Ge6SiC3 (Cm)

This crystal was modelled from Ge3Si2 (Cm; itself made from Ge by substitution) by replacing 75% of the Si by C in an ordered pattern.

Structure relaxed by LDA in the program GPAW. Relaxed separately: the machine-learned potential PET-OMat-S.

Computing times, on virtual CPUs of a shared server
Method | k-points | One run
LDA (GPAW) | 8×6×8 | 3.1 min on 8 CPUs
PET-OMat-S | n/a | under 1 s on 1 CPU
One run is the wall time to compute the 10-atom cell from scratch, at fixed geometry with those k-points, plus any analysis of its bands, orbitals and charges, which differs between methods.

The density of states is a broadened average over interpolated bands, and can be 20% or more from the value at the Fermi level itself. The formation energy's elemental references include diamond-cubic C.

{"space_group": "Cm (No. 8)", "abc_angstrom": [17.98, 3.458, 5.012], "angles": [90, 105.97, 90], "sites": [["C", "2a", 0.9975, 0, 0.9881], ["C", "2a", 0.3982, 0, 0.3894], ["Si", "2a", 0.3001, 0, 0.1133], ["C", "2a", 0.2041, 0, 0.2044], ["Ge", "2a", 0.4828, 0, 0.1945], ["Ge", "2a", 0.9134, 0, 0.6264], ["Ge", "2a", 0.8069, 0, 0.8205], ["Ge", "2a", 0.7022, 0, 0.4177], ["Ge", "2a", 0.5927, 0, 0.5869], ["Ge", "2a", 0.102, 0, 0.909]]}

Method | Formation energy (eV/atom) | Volume per atom (Å³) | Bulk modulus (GPa) | Density of states within 0.4 eV of E_F (states/eV per atom)
LDA | 0.446 | 14.98 | n/a | 0.08
PET-OMat-S | 0.423 | 15.71 | 113 | n/a

It has no band gap in LDA.

At 0 K, PET-OMat-S finds a vibration that is very soft or unstable. In LDA it is unstable against its elements.